Crystal record: PbSnO2Cl2 (Pc)

The starting structure is that of AlOBr (Pca2_1), with Al replaced by equal parts of Pb and Sn and Br replaced by Cl in one ordered arrangement.

VASP relaxed the cell in rev-vdW-DF2, with PBE PAW potentials (O, Cl, Sn_d, Pb_d), a 520 eV cutoff, Gaussian smearing of 0.02 eV.

Computing times, on virtual CPUs of a shared server
Method | k-points | One run
rev-vdW-DF2 (VASP) | 4×4×4 | 3.7 min on 12 CPUs
One run is the wall time to compute the 12-atom cell from scratch, at fixed geometry with those k-points, plus any analysis of its bands, orbitals and charges, which differs between methods.

Spin-orbit coupling is left out of the properties listed below, though the crystal holds Pb.

The crystal is monoclinic (Pc). Its primitive cell in extended XYZ format, in Å:
12
Lattice="6.3163 0 0.6242 0 6.3649 0 0.7005 0 6.3693" pbc="T T T"
O 0.486 6.358 2.244
O 4.353 0.072 4.801
O 0.836 0.007 5.429
O 4.003 6.292 1.617
Cl 1.639 4.219 0.378
Cl 5.285 2.961 5.57
Cl 1.989 2.146 3.563
Cl 4.935 3.404 2.386
Sn 5.801 5.464 1.361
Sn 6.151 0.901 4.546
Pb 3.221 1.054 6.599
Pb 2.871 5.311 3.414

Sn has 2 Cl at 2.46 to 2.51 and 3 O at 2.00 to 2.02 Å.

Property | rev-vdW-DF2
Band gap (eV) | 2.25
Formation energy (eV/atom) | −1.339
Volume per atom (Å³) | 21.11
Harmonic-mean electron mass (m_e) | 0.870
Harmonic-mean hole mass (m_e) | 2.00

In rev-vdW-DF2 the gap is indirect; the valence edge is mainly O p and Cl p.